Relaxed structures: VMoN2

In VMoN2, every V atom was replaced by Al, Ti or Nb. Each began in the structure of VMoN2, and the atoms and the lattice relaxed within its symmetry.

VMoN2 (P-3m1), relaxed in revTPSS (VASP):
{"group": "P-3m1", "cell": {"a": 2.797, "c": 5.501}, "sites": [["Mo", "1a", 0, 0, 0], ["N", "2d", "1/3", "2/3", 0.2648], ["V", "1b", 0, 0, 0.5]]}

AlMoN2 (P-3m1), unstable to distortion according to a learned potential, relaxed in revTPSS (VASP):
{"group": "P-3m1", "cell": {"a": 2.835, "c": 5.309}, "sites": [["Al", "1b", 0, 0, 0.5], ["Mo", "1a", 0, 0, 0], ["N", "2d", "1/3", "2/3", 0.2804]]}

AlMoN2 (P-3m1), unstable to distortion according to a learned potential, relaxed in LDA (SIESTA):
{"group": "P-3m1", "cell": {"a": 2.81, "c": 5.245}, "sites": [["Al", "1b", 0, 0, 0.5], ["Mo", "1a", 0, 0, 0], ["N", "2d", "1/3", "2/3", 0.2782]]}

TiMoN2 (P-3m1), relaxed in revTPSS (VASP):
{"group": "P-3m1", "cell": {"a": 2.849, "c": 5.584}, "sites": [["Mo", "1a", 0, 0, 0], ["N", "2d", "1/3", "2/3", 0.2583], ["Ti", "1b", 0, 0, 0.5]]}

NbMoN2 (P-3m1), unstable to distortion according to a learned potential, relaxed in revTPSS (VASP):
{"group": "P-3m1", "cell": {"a": 2.891, "c": 5.799}, "sites": [["Mo", "1a", 0, 0, 0], ["N", "2d", "1/3", "2/3", 0.2427], ["Nb", "1b", 0, 0, 0.5]]}

NbMoN2 (P-3m1), unstable to distortion according to a learned potential, relaxed in LDA (SIESTA):
{"group": "P-3m1", "cell": {"a": 2.858, "c": 5.701}, "sites": [["Mo", "1a", 0, 0, 0], ["N", "2d", "1/3", "2/3", 0.2447], ["Nb", "1b", 0, 0, 0.5]]}

AlMoN2 (P-3m1), held on the lattice of VMoN2, relaxed in r2SCAN (VASP):
{"group": "P-3m1", "cell": {"a": 2.805, "c": 5.469}, "sites": [["Al", "1b", 0, 0, 0.5], ["Mo", "1a", 0, 0, 0], ["N", "2d", "1/3", "2/3", 0.2803]]}

AlMoN2 (P-3m1), held on the lattice of VMoN2, relaxed in PBEsol (VASP):
{"group": "P-3m1", "cell": {"a": 2.782, "c": 5.446}, "sites": [["Al", "1b", 0, 0, 0.5], ["Mo", "1a", 0, 0, 0], ["N", "2d", "1/3", "2/3", 0.277]]}

AlMoN2 (P-3m1), held on the lattice of VMoN2, relaxed in revTPSS (VASP):
{"group": "P-3m1", "cell": {"a": 2.797, "c": 5.501}, "sites": [["Al", "1b", 0, 0, 0.5], ["Mo", "1a", 0, 0, 0], ["N", "2d", "1/3", "2/3", 0.2792]]}

AlMoN2 (P-3m1), held on the lattice of VMoN2, relaxed in LDA (SIESTA):
{"group": "P-3m1", "cell": {"a": 2.77, "c": 5.425}, "sites": [["Al", "1b", 0, 0, 0.5], ["Mo", "1a", 0, 0, 0], ["N", "2d", "1/3", "2/3", 0.2772]]}
